Relaxed structures: CeNi2Ge2

Films of CeNi2Ge2 with (100) faces were cut to different thicknesses. Each has the bulk's composition, and bare surfaces. Indices refer to the conventional cell of the ordered crystal (I4/mmm). The in-plane lattice was held at the bulk's, and all atoms relaxed.

CeNi2Ge2 (I4/mmm), spin-polarized, relaxed in PBEsol (GPAW):
{"group": "I4/mmm", "cell": {"a": 4.081, "c": 9.652}, "sites": [["Ce", "2a", 0, 0, 0], ["Ge", "4e", 0, 0, 0.3697], ["Ni", "4d", 0, 0.5, 0.25]]}

The (100) surface of CeNi2Ge2 (I4/mmm), 4.1 Å film, spin-polarized, relaxed in PBEsol (GPAW):
10
Lattice="9.6518 0 0 0 4.0812 0 0 0 15.0412" pbc="T T F"
Ge 1.347 2.041 6.19
Ge 8.305 2.041 6.19
Ni 2.282 0 6.792
Ni 7.37 0 6.792
Ce 4.826 2.041 6.954
Ce 0 0 8.087
Ni 2.544 2.041 8.249
Ni 7.108 2.041 8.249
Ge 3.479 0 8.851
Ge 6.173 0 8.851

The (100) surface of CeNi2Ge2 (I4/mmm), 6.1 Å film, spin-polarized, relaxed in PBEsol (GPAW):
15
Lattice="9.6518 0 0 0 4.0812 0 0 0 17.0824" pbc="T T F"
Ge 1.325 2.041 6.382
Ge 8.327 2.041 6.382
Ce 4.826 2.041 6.543
Ni 2.307 0 6.714
Ni 7.345 0 6.714
Ce 0 0 8.541
Ge 3.617 0 8.541
Ge 6.035 0 8.541
Ni 2.397 2.041 8.541
Ni 7.254 2.041 8.541
Ni 2.307 0 10.368
Ni 7.345 0 10.368
Ce 4.826 2.041 10.539
Ge 1.325 2.041 10.701
Ge 8.327 2.041 10.701
